Relaxed structures: UNi2B2C

In UNi2B2C, every U atom was replaced by Sc or La. Each began in the structure of UNi2B2C, and the atoms and the lattice relaxed within its symmetry.

UNi2B2C (I4/mmm), spin-polarized, relaxed in optB86b-vdW (VASP):
{"group": "I4/mmm", "cell": {"a": 3.477, "c": 10.496}, "sites": [["B", "4e", 0, 0, 0.1437], ["C", "2a", 0, 0, 0], ["Ni", "4d", 0, 0.5, 0.25], ["U", "2b", 0, 0, 0.5]]}

UNi2B2C (I4/mmm), spin-polarized, relaxed in r2SCAN (VASP):
{"group": "I4/mmm", "cell": {"a": 3.533, "c": 10.352}, "sites": [["B", "4e", 0, 0, 0.1463], ["C", "2a", 0, 0, 0], ["Ni", "4d", 0, 0.5, 0.25], ["U", "2b", 0, 0, 0.5]]}

ScNi2B2C (I4/mmm), relaxed in optB86b-vdW (VASP):
{"group": "I4/mmm", "cell": {"a": 3.37, "c": 10.621}, "sites": [["B", "4e", 0, 0, 0.1393], ["C", "2a", 0, 0, 0], ["Ni", "4d", 0, 0.5, 0.25], ["Sc", "2b", 0, 0, 0.5]]}

LaNi2B2C (I4/mmm), relaxed in optB86b-vdW (VASP):
{"group": "I4/mmm", "cell": {"a": 3.784, "c": 9.736}, "sites": [["B", "4e", 0, 0, 0.1533], ["C", "2a", 0, 0, 0], ["La", "2b", 0, 0, 0.5], ["Ni", "4d", 0, 0.5, 0.25]]}

LaNi2B2C (I4/mmm), held on the lattice of UNi2B2C, relaxed in PBEsol (our DFT code):
{"group": "I4/mmm", "cell": {"a": 3.447, "c": 10.467}, "sites": [["B", "4e", 0, 0, 0.1435], ["C", "2a", 0, 0, 0], ["La", "2b", 0, 0, 0.5], ["Ni", "4d", 0, 0.5, 0.25]]}

LaNi2B2C (I4/mmm), held on the lattice of UNi2B2C, relaxed in optB86b-vdW (VASP):
{"group": "I4/mmm", "cell": {"a": 3.477, "c": 10.497}, "sites": [["B", "4e", 0, 0, 0.1431], ["C", "2a", 0, 0, 0], ["La", "2b", 0, 0, 0.5], ["Ni", "4d", 0, 0.5, 0.25]]}

LaNi2B2C (I4/mmm), held on the lattice of UNi2B2C, relaxed in r2SCAN (VASP):
{"group": "I4/mmm", "cell": {"a": 3.535, "c": 10.333}, "sites": [["B", "4e", 0, 0, 0.1453], ["C", "2a", 0, 0, 0], ["La", "2b", 0, 0, 0.5], ["Ni", "4d", 0, 0.5, 0.25]]}
